Relaxed structures: TiTaC2

A uniaxial stress strained TiTaC2 along [0001]. Positive strain is tensile. Indices refer to the conventional cell of the ordered crystal (R-3m). On the cubic axes of the simpler crystal in which Ti and Ta aren't told apart, [0001] is of the type <111>. The atoms and the rest of the lattice relaxed, so that the only stress is the imposed one.

TiTaC2 (R-3m), -1% uniaxial strain along [0001], relaxed in PBEsol (VASP):
{"group": "R-3m", "cell": {"a": 3.105, "c": 14.963}, "sites": [["C", "6c", 0, 0, 0.2484], ["Ta", "3a", 0, 0, 0], ["Ti", "3b", 0, 0, 0.5]]}

TiTaC2 (R-3m), +1% uniaxial strain along [0001], relaxed in PBEsol (VASP):
{"group": "R-3m", "cell": {"a": 3.09, "c": 15.265}, "sites": [["C", "6c", 0, 0, 0.2485], ["Ta", "3a", 0, 0, 0], ["Ti", "3b", 0, 0, 0.5]]}

TiTaC2 (R-3m), +2% uniaxial strain along [0001], relaxed in PBEsol (VASP):
{"group": "R-3m", "cell": {"a": 3.083, "c": 15.416}, "sites": [["C", "6c", 0, 0, 0.2486], ["Ta", "3a", 0, 0, 0], ["Ti", "3b", 0, 0, 0.5]]}

TiTaC2 (R-3m), +2% uniaxial strain along [0001], other dimensions held, relaxed in PBEsol (VASP):
{"group": "R-3m", "cell": {"a": 3.097, "c": 15.416}, "sites": [["C", "6c", 0, 0, 0.2487], ["Ta", "3a", 0, 0, 0], ["Ti", "3b", 0, 0, 0.5]]}
